Relaxed structures: Pb3Ti2SnO9

Biaxial strain was applied to Pb3Ti2SnO9 in the (001) plane. Positive strain is tensile. The atoms and the rest of the lattice relaxed, so that the only stress is the imposed one.

Pb3Ti2SnO9 (P4mm), relaxed in r2SCAN (VASP):
{"group": "P4mm", "cell": {"a": 3.961, "c": 12.44}, "sites": [["O", "1b", 0.5, 0.5, 0.0154], ["O", "1b", 0.5, 0.5, 0.3386], ["O", "1b", 0.5, 0.5, 0.6645], ["O", "2c", 0, 0.5, 0.175], ["O", "2c", 0, 0.5, 0.4989], ["O", "2c", 0, 0.5, 0.8219], ["Pb", "1a", 0, 0, 0.0485], ["Pb", "1a", 0, 0, 0.3698], ["Pb", "1a", 0, 0, 0.6927], ["Sn", "1b", 0.5, 0.5, 0.8555], ["Ti", "1b", 0.5, 0.5, 0.1936], ["Ti", "1b", 0.5, 0.5, 0.5199]]}

Pb3Ti2SnO9 (P4mm), -0.8% biaxial strain in the (001) plane, relaxed in r2SCAN (VASP):
{"group": "P4mm", "cell": {"a": 3.93, "c": 12.746}, "sites": [["O", "1b", 0.5, 0.5, 0.0145], ["O", "1b", 0.5, 0.5, 0.3366], ["O", "1b", 0.5, 0.5, 0.6611], ["O", "2c", 0, 0.5, 0.1743], ["O", "2c", 0, 0.5, 0.4971], ["O", "2c", 0, 0.5, 0.8204], ["Pb", "1a", 0, 0, 0.0512], ["Pb", "1a", 0, 0, 0.372], ["Pb", "1a", 0, 0, 0.6943], ["Sn", "1b", 0.5, 0.5, 0.8594], ["Ti", "1b", 0.5, 0.5, 0.1965], ["Ti", "1b", 0.5, 0.5, 0.5212]]}

Pb3Ti2SnO9 (P4mm), -0.8% biaxial strain in the (001) plane, relaxed in PBEsol (VASP):
{"group": "P4mm", "cell": {"a": 3.911, "c": 12.735}, "sites": [["O", "1b", 0.5, 0.5, 0.0151], ["O", "1b", 0.5, 0.5, 0.3376], ["O", "1b", 0.5, 0.5, 0.661], ["O", "2c", 0, 0.5, 0.1752], ["O", "2c", 0, 0.5, 0.4969], ["O", "2c", 0, 0.5, 0.8181], ["Pb", "1a", 0, 0, 0.0521], ["Pb", "1a", 0, 0, 0.3724], ["Pb", "1a", 0, 0, 0.6929], ["Sn", "1b", 0.5, 0.5, 0.8598], ["Ti", "1b", 0.5, 0.5, 0.1978], ["Ti", "1b", 0.5, 0.5, 0.5214]]}

Pb3Ti2SnO9 (P4mm), -1.6% biaxial strain in the (001) plane, relaxed in r2SCAN (VASP):
{"group": "P4mm", "cell": {"a": 3.898, "c": 13.153}, "sites": [["O", "1b", 0.5, 0.5, 0.0124], ["O", "1b", 0.5, 0.5, 0.3343], ["O", "1b", 0.5, 0.5, 0.6571], ["O", "2c", 0, 0.5, 0.1736], ["O", "2c", 0, 0.5, 0.495], ["O", "2c", 0, 0.5, 0.8191], ["Pb", "1a", 0, 0, 0.0541], ["Pb", "1a", 0, 0, 0.3748], ["Pb", "1a", 0, 0, 0.6968], ["Sn", "1b", 0.5, 0.5, 0.8631], ["Ti", "1b", 0.5, 0.5, 0.1997], ["Ti", "1b", 0.5, 0.5, 0.5224]]}

Pb3Ti2SnO9 (P4mm), -1.6% biaxial strain in the (001) plane, relaxed in PBEsol (VASP):
{"group": "P4mm", "cell": {"a": 3.88, "c": 13.128}, "sites": [["O", "1b", 0.5, 0.5, 0.0134], ["O", "1b", 0.5, 0.5, 0.3354], ["O", "1b", 0.5, 0.5, 0.6569], ["O", "2c", 0, 0.5, 0.1743], ["O", "2c", 0, 0.5, 0.495], ["O", "2c", 0, 0.5, 0.8171], ["Pb", "1a", 0, 0, 0.055], ["Pb", "1a", 0, 0, 0.3747], ["Pb", "1a", 0, 0, 0.6951], ["Sn", "1b", 0.5, 0.5, 0.8636], ["Ti", "1b", 0.5, 0.5, 0.2009], ["Ti", "1b", 0.5, 0.5, 0.5225]]}

Pb3Ti2SnO9 (P4mm), -2.4% biaxial strain in the (001) plane, relaxed in r2SCAN (VASP):
{"group": "P4mm", "cell": {"a": 3.866, "c": 13.56}, "sites": [["O", "1b", 0.5, 0.5, 0.0098], ["O", "1b", 0.5, 0.5, 0.3322], ["O", "1b", 0.5, 0.5, 0.6538], ["O", "2c", 0, 0.5, 0.1727], ["O", "2c", 0, 0.5, 0.4939], ["O", "2c", 0, 0.5, 0.8182], ["Pb", "1a", 0, 0, 0.0565], ["Pb", "1a", 0, 0, 0.3772], ["Pb", "1a", 0, 0, 0.6991], ["Sn", "1b", 0.5, 0.5, 0.8657], ["Ti", "1b", 0.5, 0.5, 0.2023], ["Ti", "1b", 0.5, 0.5, 0.524]]}

Pb3Ti2SnO9 (P4mm), -2.4% biaxial strain in the (001) plane, relaxed in PBEsol (VASP):
{"group": "P4mm", "cell": {"a": 3.848, "c": 13.516}, "sites": [["O", "1b", 0.5, 0.5, 0.0108], ["O", "1b", 0.5, 0.5, 0.3334], ["O", "1b", 0.5, 0.5, 0.6539], ["O", "2c", 0, 0.5, 0.1734], ["O", "2c", 0, 0.5, 0.4937], ["O", "2c", 0, 0.5, 0.8164], ["Pb", "1a", 0, 0, 0.0569], ["Pb", "1a", 0, 0, 0.3772], ["Pb", "1a", 0, 0, 0.6978], ["Sn", "1b", 0.5, 0.5, 0.866], ["Ti", "1b", 0.5, 0.5, 0.2033], ["Ti", "1b", 0.5, 0.5, 0.5238]]}

Pb3Ti2SnO9 (P4mm), -2.4% biaxial strain in the (001) plane, other dimensions held, relaxed in r2SCAN (VASP):
{"group": "P4mm", "cell": {"a": 3.866, "c": 12.438}, "sites": [["O", "1b", 0.5, 0.5, 0.0169], ["O", "1b", 0.5, 0.5, 0.3398], ["O", "1b", 0.5, 0.5, 0.6655], ["O", "2c", 0, 0.5, 0.1747], ["O", "2c", 0, 0.5, 0.4988], ["O", "2c", 0, 0.5, 0.8225], ["Pb", "1a", 0, 0, 0.0452], ["Pb", "1a", 0, 0, 0.3672], ["Pb", "1a", 0, 0, 0.6902], ["Sn", "1b", 0.5, 0.5, 0.8577], ["Ti", "1b", 0.5, 0.5, 0.1947], ["Ti", "1b", 0.5, 0.5, 0.5208]]}

Pb3Ti2SnO9 (P4mm), -2.4% biaxial strain in the (001) plane, other dimensions held, relaxed in PBEsol (VASP):
{"group": "P4mm", "cell": {"a": 3.848, "c": 12.433}, "sites": [["O", "1b", 0.5, 0.5, 0.0181], ["O", "1b", 0.5, 0.5, 0.3404], ["O", "1b", 0.5, 0.5, 0.6651], ["O", "2c", 0, 0.5, 0.1754], ["O", "2c", 0, 0.5, 0.4982], ["O", "2c", 0, 0.5, 0.8203], ["Pb", "1a", 0, 0, 0.0464], ["Pb", "1a", 0, 0, 0.3675], ["Pb", "1a", 0, 0, 0.6891], ["Sn", "1b", 0.5, 0.5, 0.8589], ["Ti", "1b", 0.5, 0.5, 0.1961], ["Ti", "1b", 0.5, 0.5, 0.521]]}
